Ni8In2Sb (C2/m)

This crystal was derived from Ag8Sn2Sb (C2/m) by replacing Sn by In, then replacing Ag by Ni.

VASP relaxed the cell in PBEsol, with PBE PAW potentials (Ni, In_d, Sb), a 500 eV cutoff, Gaussian smearing of 0.1 eV. A copy was also relaxed with the machine-learned potential SevenNet-0.

Computing times, on virtual CPUs of a shared AMD EPYC server
Method | k-points | One run
PBEsol (VASP) | 6×6×8 | 2.6 min on 4 CPUs
SevenNet-0 | n/a | under 1 s on 1 CPU
One run is the wall time to compute the 11-atom cell from scratch, at fixed geometry with those k-points, plus any analysis of its bands, orbitals and charges, which differs between methods.

A machine-learned potential finds that this structure, once disturbed, distorts and gains at least 71 meV per atom. The properties listed below are for a state with no moment on Ni. The density of states is a broadened average over interpolated bands, and can be 20% or more from the value at the Fermi level itself.

Method | Formation energy (eV/atom) | Volume per atom (Å³) | Bulk modulus (GPa) | Density of states within 0.4 eV of E_F (states/eV per atom)
PBEsol | 0.001 | 13.18 | n/a | 1.07
SevenNet-0 | −0.022 | 13.63 | 143 | n/a

It has no band gap in PBEsol, and the states at the Fermi level are mainly Ni d.

At 0 K, SevenNet-0 finds it unstable, with imaginary vibration at the zone centre (down to 38i cm⁻¹).

Monoclinic, C2/m (No. 12), with a = 6.722 Å, b = 12.734 Å, c = 4.377 Å, β = 129.3°
Ni 4g (0, 0.1939, 0), 4i (0.467, 0, 0.221), 8j (0.264, 0.3738, 0.279)
In 4h (0, 0.3086, 1/2)
Sb 2a (0, 0, 0)